Relaxed structures: TiSi

The crystal structure of TiSi was changed from Pnma to rocksalt, NiAs type, CsCl type or zinc blende. The composition was held, and the atoms and the lattice relaxed within each structure's symmetry.

TiSi (Fm-3m), relaxed in LDA (Quantum ESPRESSO):
{"group": "Fm-3m", "cell": {"a": 4.991}, "sites": [["Si", "4b", 0, 0, 0.5], ["Ti", "4a", 0, 0, 0]]}

TiSi (P63/mmc), relaxed in PBEsol (VASP):
{"group": "P6_3/mmc", "cell": {"a": 3.408, "c": 6.526}, "sites": [["Si", "2c", "1/3", "2/3", 0.25], ["Ti", "2a", 0, 0, 0]]}

TiSi (P63/mmc), relaxed in LDA (Quantum ESPRESSO):
{"group": "P6_3/mmc", "cell": {"a": 3.373, "c": 6.494}, "sites": [["Si", "2c", "1/3", "2/3", 0.25], ["Ti", "2a", 0, 0, 0]]}

TiSi (P63/mmc), relaxed in r2SCAN (VASP):
{"group": "P6_3/mmc", "cell": {"a": 3.515, "c": 6.381}, "sites": [["Si", "2c", "1/3", "2/3", 0.25], ["Ti", "2a", 0, 0, 0]]}

TiSi (Pm-3m), unstable to distortion according to a learned potential, relaxed in PBEsol (VASP):
{"group": "Pm-3m", "cell": {"a": 3.078}, "sites": [["Si", "1b", 0.5, 0.5, 0.5], ["Ti", "1a", 0, 0, 0]]}

TiSi (Pm-3m), unstable to distortion according to a learned potential, relaxed in LDA (Quantum ESPRESSO):
{"group": "Pm-3m", "cell": {"a": 3.052}, "sites": [["Si", "1b", 0.5, 0.5, 0.5], ["Ti", "1a", 0, 0, 0]]}

TiSi (F-43m), unstable to distortion according to a learned potential, relaxed in PBEsol (VASP):
{"group": "F-43m", "cell": {"a": 5.72}, "sites": [["Si", "4d", 0.25, 0.25, 0.75], ["Ti", "4a", 0, 0, 0]]}

TiSi (F-43m), unstable to distortion according to a learned potential, relaxed in r2SCAN (VASP):
{"group": "F-43m", "cell": {"a": 5.795}, "sites": [["Si", "4d", 0.25, 0.25, 0.75], ["Ti", "4a", 0, 0, 0]]}
